Relaxed structures: Mg2TiGa

In Mg2TiGa, one Ti atom in 8 was replaced by Sc, Mo or Ta. All runs used one cell of 32 atoms, in which the atoms and the lattice relaxed.

Mg2TiGa (P4/mmm), relaxed in r2SCAN:
{"group": "P4/mmm", "cell": {"a": 4.054, "c": 4.328}, "sites": [["Ga", "1c", 0.5, 0.5, 0], ["Mg", "2e", 0, 0.5, 0.5], ["Ti", "1a", 0, 0, 0]]}

Mg2TiGa (P4/mmm), relaxed in PBEsol:
{"group": "P4/mmm", "cell": {"a": 4.031, "c": 4.312}, "sites": [["Ga", "1c", 0.5, 0.5, 0], ["Mg", "2e", 0, 0.5, 0.5], ["Ti", "1a", 0, 0, 0]]}

Mg2TiGa (P4/mmm), relaxed in HSE06:
{"group": "P4/mmm", "cell": {"a": 4.043, "c": 4.355}, "sites": [["Ga", "1c", 0.5, 0.5, 0], ["Mg", "2e", 0, 0.5, 0.5], ["Ti", "1a", 0, 0, 0]]}

Mg2TiGa (P4/mmm), relaxed in HSE12:
{"group": "P4/mmm", "cell": {"a": 4.031, "c": 4.355}, "sites": [["Ga", "1c", 0.5, 0.5, 0], ["Mg", "2e", 0, 0.5, 0.5], ["Ti", "1a", 0, 0, 0]]}

Sc substituting for Ti in Mg2TiGa (P4/mmm), 1 in 8, relaxed in r2SCAN:
{"group": "I4/mmm", "cell": {"a": 11.521, "c": 8.695}, "sites": [["Ga", "8i", 0, 0.254, 0], ["Ga", "8j", 0, 0.2514, 0.5], ["Mg", "16k", 0.1247, 0.3753, 0.25], ["Mg", "16m", 0.1264, 0.1264, 0.2556], ["Sc", "2a", 0, 0, 0], ["Ti", "2b", 0, 0, 0.5], ["Ti", "4c", 0, 0.5, 0], ["Ti", "8h", 0.2475, 0.2475, 0]]}

Sc substituting for Ti in Mg2TiGa (P4/mmm), 1 in 8, relaxed in PBEsol:
{"group": "I4/mmm", "cell": {"a": 11.453, "c": 8.663}, "sites": [["Ga", "8i", 0, 0.2538, 0], ["Ga", "8j", 0, 0.2514, 0.5], ["Mg", "16k", 0.1247, 0.3753, 0.25], ["Mg", "16m", 0.1263, 0.1263, 0.2551], ["Sc", "2a", 0, 0, 0], ["Ti", "2b", 0, 0, 0.5], ["Ti", "4c", 0, 0.5, 0], ["Ti", "8h", 0.2477, 0.2477, 0]]}

Sc substituting for Ti in Mg2TiGa (P4/mmm), 1 in 8, relaxed in HSE06:
{"group": "I4/mmm", "cell": {"a": 11.495, "c": 8.746}, "sites": [["Ga", "8i", 0, 0.2545, 0], ["Ga", "8j", 0, 0.2514, 0.5], ["Mg", "16k", 0.1247, 0.3753, 0.25], ["Mg", "16m", 0.1265, 0.1265, 0.2559], ["Sc", "2a", 0, 0, 0], ["Ti", "2b", 0, 0, 0.5], ["Ti", "4c", 0, 0.5, 0], ["Ti", "8h", 0.2471, 0.2471, 0]]}

Sc substituting for Ti in Mg2TiGa (P4/mmm), 1 in 8, relaxed in HSE12:
{"group": "I4/mmm", "cell": {"a": 11.466, "c": 8.746}, "sites": [["Ga", "8i", 0, 0.2546, 0], ["Ga", "8j", 0, 0.2513, 0.5], ["Mg", "16k", 0.1247, 0.3753, 0.25], ["Mg", "16m", 0.1265, 0.1265, 0.2561], ["Sc", "2a", 0, 0, 0], ["Ti", "2b", 0, 0, 0.5], ["Ti", "4c", 0, 0.5, 0], ["Ti", "8h", 0.247, 0.247, 0]]}

Mo substituting for Ti in Mg2TiGa (P4/mmm), 1 in 8, relaxed in r2SCAN:
{"group": "I4/mmm", "cell": {"a": 11.439, "c": 8.613}, "sites": [["Ga", "8i", 0, 0.2509, 0], ["Ga", "8j", 0, 0.2486, 0.5], ["Mg", "16k", 0.1251, 0.3749, 0.25], ["Mg", "16m", 0.1239, 0.1239, 0.2441], ["Mo", "2a", 0, 0, 0], ["Ti", "2b", 0, 0, 0.5], ["Ti", "4c", 0, 0.5, 0], ["Ti", "8h", 0.2476, 0.2476, 0.5]]}

Mo substituting for Ti in Mg2TiGa (P4/mmm), 1 in 8, relaxed in PBEsol:
{"group": "I4/mmm", "cell": {"a": 11.373, "c": 8.585}, "sites": [["Ga", "8i", 0, 0.2503, 0], ["Ga", "8j", 0, 0.2488, 0.5], ["Mg", "16k", 0.1251, 0.3749, 0.25], ["Mg", "16m", 0.124, 0.124, 0.2449], ["Mo", "2a", 0, 0, 0], ["Ti", "2b", 0, 0, 0.5], ["Ti", "4c", 0, 0.5, 0], ["Ti", "8h", 0.2478, 0.2478, 0.5]]}

Mo substituting for Ti in Mg2TiGa (P4/mmm), 1 in 8, relaxed in HSE06:
{"group": "I4/mmm", "cell": {"a": 11.414, "c": 8.651}, "sites": [["Ga", "8i", 0, 0.2513, 0], ["Ga", "8j", 0, 0.2482, 0.5], ["Mg", "16k", 0.1249, 0.3751, 0.25], ["Mg", "16m", 0.1239, 0.1239, 0.243], ["Mo", "2a", 0, 0, 0], ["Ti", "2b", 0, 0, 0.5], ["Ti", "4c", 0, 0.5, 0], ["Ti", "8h", 0.2472, 0.2472, 0.5]]}

Mo substituting for Ti in Mg2TiGa (P4/mmm), 1 in 8, relaxed in HSE12:
{"group": "I4/mmm", "cell": {"a": 11.39, "c": 8.644}, "sites": [["Ga", "8i", 0, 0.2516, 0], ["Ga", "8j", 0, 0.2479, 0.5], ["Mg", "16k", 0.1248, 0.3752, 0.25], ["Mg", "16m", 0.124, 0.124, 0.2426], ["Mo", "2a", 0, 0, 0], ["Ti", "2b", 0, 0, 0.5], ["Ti", "4c", 0, 0.5, 0], ["Ti", "8h", 0.247, 0.247, 0.5]]}

Ta substituting for Ti in Mg2TiGa (P4/mmm), 1 in 8, relaxed in r2SCAN:
{"group": "I4/mmm", "cell": {"a": 11.46, "c": 8.648}, "sites": [["Ga", "8i", 0, 0.2498, 0], ["Ga", "8j", 0, 0.2496, 0.5], ["Mg", "16k", 0.125, 0.375, 0.25], ["Mg", "16m", 0.1247, 0.1247, 0.249], ["Ta", "2a", 0, 0, 0], ["Ti", "2b", 0, 0, 0.5], ["Ti", "4c", 0, 0.5, 0], ["Ti", "8h", 0.2489, 0.2489, 0.5]]}

Ta substituting for Ti in Mg2TiGa (P4/mmm), 1 in 8, relaxed in PBEsol:
{"group": "I4/mmm", "cell": {"a": 11.395, "c": 8.62}, "sites": [["Ga", "8i", 0, 0.2497, 0], ["Ga", "8j", 0, 0.2498, 0.5], ["Mg", "16k", 0.125, 0.375, 0.25], ["Mg", "16m", 0.1248, 0.1248, 0.2495], ["Ta", "2a", 0, 0, 0], ["Ti", "2b", 0, 0, 0.5], ["Ti", "4c", 0, 0.5, 0], ["Ti", "8h", 0.2491, 0.2491, 0.5]]}

Ta substituting for Ti in Mg2TiGa (P4/mmm), 1 in 8, relaxed in HSE06:
{"group": "I4/mmm", "cell": {"a": 11.433, "c": 8.696}, "sites": [["Ga", "8i", 0, 0.2505, 0], ["Ga", "8j", 0, 0.2492, 0.5], ["Mg", "16k", 0.1251, 0.3749, 0.25], ["Mg", "16m", 0.1247, 0.1247, 0.2481], ["Ta", "2a", 0, 0, 0], ["Ti", "2b", 0, 0, 0.5], ["Ti", "4c", 0, 0.5, 0], ["Ti", "8h", 0.2482, 0.2482, 0.5]]}

Ta substituting for Ti in Mg2TiGa (P4/mmm), 1 in 8, relaxed in HSE12:
{"group": "I4/mmm", "cell": {"a": 11.404, "c": 8.696}, "sites": [["Ga", "8i", 0, 0.2509, 0], ["Ga", "8j", 0, 0.2489, 0.5], ["Mg", "16k", 0.125, 0.375, 0.25], ["Mg", "16m", 0.1247, 0.1247, 0.2474], ["Ta", "2a", 0, 0, 0], ["Ti", "2b", 0, 0, 0.5], ["Ti", "4c", 0, 0.5, 0], ["Ti", "8h", 0.2478, 0.2478, 0.5]]}
